Relaxed structures: TaNbCN

A uniaxial stress strained TaNbCN along [010]. Positive strain is tensile. Indices refer to the conventional cell of the ordered crystal (Pmm2). The atoms and the rest of the lattice relaxed, so that the only stress is the imposed one.

TaNbCN (Pmm2), relaxed in SCAN (VASP):
{"group": "Pmm2", "cell": {"a": 2.997, "b": 5.732, "c": 5.196}, "sites": [["C", "1a", 0, 0, 0.6638], ["C", "1d", 0.5, 0.5, 0.1771], ["N", "1b", 0, 0.5, 0.655], ["N", "1c", 0.5, 0, 0.1679], ["Nb", "2h", 0.5, 0.2491, 0.8325], ["Ta", "2g", 0, 0.2516, 0.3336]]}

TaNbCN (Pmm2), -2% uniaxial strain along [010], relaxed in PBE (VASP):
{"group": "Pmm2", "cell": {"a": 3.015, "b": 5.632, "c": 5.224}, "sites": [["C", "1a", 0, 0, 0.6681], ["C", "1d", 0.5, 0.5, 0.1731], ["N", "1b", 0, 0.5, 0.6587], ["N", "1c", 0.5, 0, 0.1642], ["Nb", "2h", 0.5, 0.2493, 0.8325], ["Ta", "2g", 0, 0.251, 0.3334]]}

TaNbCN (Pmm2), -1% uniaxial strain along [010], relaxed in PBE (VASP):
{"group": "Pmm2", "cell": {"a": 3.011, "b": 5.689, "c": 5.215}, "sites": [["C", "1a", 0, 0, 0.6679], ["C", "1d", 0.5, 0.5, 0.173], ["N", "1b", 0, 0.5, 0.6589], ["N", "1c", 0.5, 0, 0.1645], ["Nb", "2h", 0.5, 0.2492, 0.8325], ["Ta", "2g", 0, 0.2511, 0.3334]]}

TaNbCN (Pmm2), +1% uniaxial strain along [010], relaxed in PBE (VASP):
{"group": "Pmm2", "cell": {"a": 3.002, "b": 5.804, "c": 5.197}, "sites": [["C", "1a", 0, 0, 0.6675], ["C", "1d", 0.5, 0.5, 0.1726], ["N", "1b", 0, 0.5, 0.6592], ["N", "1c", 0.5, 0, 0.1649], ["Nb", "2h", 0.5, 0.249, 0.8324], ["Ta", "2g", 0, 0.2514, 0.3335]]}

TaNbCN (Pmm2), +2% uniaxial strain along [010], relaxed in PBE (VASP):
{"group": "Pmm2", "cell": {"a": 2.998, "b": 5.862, "c": 5.189}, "sites": [["C", "1a", 0, 0, 0.6674], ["C", "1d", 0.5, 0.5, 0.1725], ["N", "1b", 0, 0.5, 0.6594], ["N", "1c", 0.5, 0, 0.1651], ["Nb", "2h", 0.5, 0.2489, 0.8324], ["Ta", "2g", 0, 0.2514, 0.3334]]}

TaNbCN (Pmm2), +2% uniaxial strain along [010], relaxed in SCAN (VASP):
{"group": "Pmm2", "cell": {"a": 2.989, "b": 5.847, "c": 5.177}, "sites": [["C", "1a", 0, 0, 0.6636], ["C", "1d", 0.5, 0.5, 0.1767], ["N", "1b", 0, 0.5, 0.6557], ["N", "1c", 0.5, 0, 0.1683], ["Nb", "2h", 0.5, 0.249, 0.8323], ["Ta", "2g", 0, 0.2519, 0.3336]]}

TaNbCN (Pmm2), +2% uniaxial strain along [010], other dimensions held, relaxed in PBE (VASP):
{"group": "Pmm2", "cell": {"a": 3.006, "b": 5.862, "c": 5.206}, "sites": [["C", "1a", 0, 0, 0.6674], ["C", "1d", 0.5, 0.5, 0.1727], ["N", "1b", 0, 0.5, 0.6592], ["N", "1c", 0.5, 0, 0.1651], ["Nb", "2h", 0.5, 0.2489, 0.8323], ["Ta", "2g", 0, 0.2515, 0.3335]]}
